Relaxed structures: Mo12Co3Ir

In Mo12Co3Ir, every Co atom was replaced by Al, Rh or Pt. Each began in the structure of Mo12Co3Ir, and the atoms and the lattice relaxed within its symmetry.

Mo12Al3Ir (Fm-3), relaxed in PBEsol (VASP):
{"group": "Fm-3", "cell": {"a": 9.865}, "sites": [["Al", "4a", 0, 0, 0], ["Al", "8c", 0.25, 0.25, 0.25], ["Ir", "4b", 0, 0, 0.5], ["Mo", "48h", 0, 0.1261, 0.2501]]}

Mo12IrRh3 (Fm-3), relaxed in PBEsol (VASP):
{"group": "Fm-3", "cell": {"a": 9.863}, "sites": [["Ir", "4b", 0, 0, 0.5], ["Mo", "48h", 0, 0.125, 0.2497], ["Rh", "4a", 0, 0, 0], ["Rh", "8c", 0.25, 0.25, 0.25]]}

Mo12IrPt3 (Fm-3), relaxed in PBEsol (VASP):
{"group": "Fm-3", "cell": {"a": 9.909}, "sites": [["Ir", "4b", 0, 0, 0.5], ["Mo", "48h", 0, 0.1248, 0.2505], ["Pt", "4a", 0, 0, 0], ["Pt", "8c", 0.25, 0.25, 0.25]]}

Mo12Al3Ir (Fm-3), held on the lattice of Mo12Co3Ir, relaxed in r2SCAN (VASP):
{"group": "Fm-3", "cell": {"a": 9.81}, "sites": [["Al", "4a", 0, 0, 0], ["Al", "8c", 0.25, 0.25, 0.25], ["Ir", "4b", 0, 0, 0.5], ["Mo", "48h", 0, 0.1262, 0.2495]]}

Mo12Al3Ir (Fm-3), held on the lattice of Mo12Co3Ir, relaxed in PBEsol (VASP):
{"group": "Fm-3", "cell": {"a": 9.724}, "sites": [["Al", "4a", 0, 0, 0], ["Al", "8c", 0.25, 0.25, 0.25], ["Ir", "4b", 0, 0, 0.5], ["Mo", "48h", 0, 0.1262, 0.2497]]}
